Triclinic Ba2CoNiGa4 from first principles

Ba2CoNiGa4 was derived from BaNiGa2 (Cmcm) by replacing 50% of the Ni by Co in an ordered pattern.

r2SCAN: meta-GGA DFT (our DFT code), gave the structure
HSE06: hybrid DFT (our DFT code), at the r2SCAN geometry
PBEsol: plane-wave DFT (our DFT code), relaxed for itself
PET-OMat-S: machine-learned potential, relaxed for itself

Computing times, on virtual CPUs of a shared AMD EPYC server
Method | k-points | One run
r2SCAN (our DFT code) | 5×5×5 | 5.7 min on 2 CPUs
r2SCAN (GPAW) | 5×5×5 | not given
PBEsol (our DFT code) | 5×5×5 | 94 s on 2 CPUs
r2SCAN+rVV10 (our DFT code) | 5×5×5 | 1.8 min on 2 CPUs
HSE06 (our DFT code) | 5×5×5 | 2.1 min on 12 CPUs
HISS (our DFT code) | 5×5×5 | 2 min on 12 CPUs
PET-OMat-S | n/a | under 1 s on 1 CPU
PBEsol+DMFT (w2dynamics) | 6×6×6 | not given
One run is the wall time to compute the 16-atom cell from scratch, at fixed geometry with those k-points, plus any analysis of its bands, orbitals and charges, which differs between methods. DMFT's k-points and times are for primitive cells, which can have fewer atoms, and one run covers its bands and all the iterations of its loop.

The properties listed below are for a state with no moment on Co or Ni. HSE06 tends to make a metal's bands too wide and its moments too large, so a GGA is often nearer to measurement. The density of states is a broadened average over interpolated bands, and can be 20% or more from the value at the Fermi level itself.

Triclinic, P-1 (No. 2), with a = 6.369 Å, b = 8.164 Å, c = 8.174 Å, α = 119.9°, β = 99.3°, γ = 99.2°
Ni 2i (0.555, 0.264, 0.014)
Co 2i (0.442, 0.236, 0.485)
Ga 2i (0.376, 0.063, 0.127), 2i (0.622, 0.437, 0.377), 2i (0.625, 0.626, 0.189), 2i (0.620, 0.124, 0.684)
Ba 2i (0.919, 0.106, 0.355), 2i (0.085, 0.397, 0.147)

At 0 K, PET-OMat-S finds no imaginary vibration in a supercell of 32 atoms.

Property | Method and value
Formation energy (eV/atom) | r2SCAN gives −0.365, PBEsol gives −0.388, PET-OMat-S gives −0.339
Volume per atom (Å³) | r2SCAN gives 21.80, PBEsol gives 21.00, PET-OMat-S gives 22.50
Bulk modulus (GPa) | PET-OMat-S gives 50
Density of states within 0.4 eV of E_F (states/eV per atom) | r2SCAN gives 0.65, HSE06 gives 0.51, PBEsol gives 0.67

It has no band gap in r2SCAN. It has none in HSE06 or HISS either. Dynamical mean-field theory (PBEsol+DMFT in w2dynamics; U = 7.3 eV and J = 0.88 eV on Co d; U = 8.5 eV and J = 0.93 eV on Ni d) describes the paramagnet at 600 K. Such results depend on U and J. The paramagnet is a Fermi liquid. It has a mass enhancement of 1.2 and no large unscreened d moment.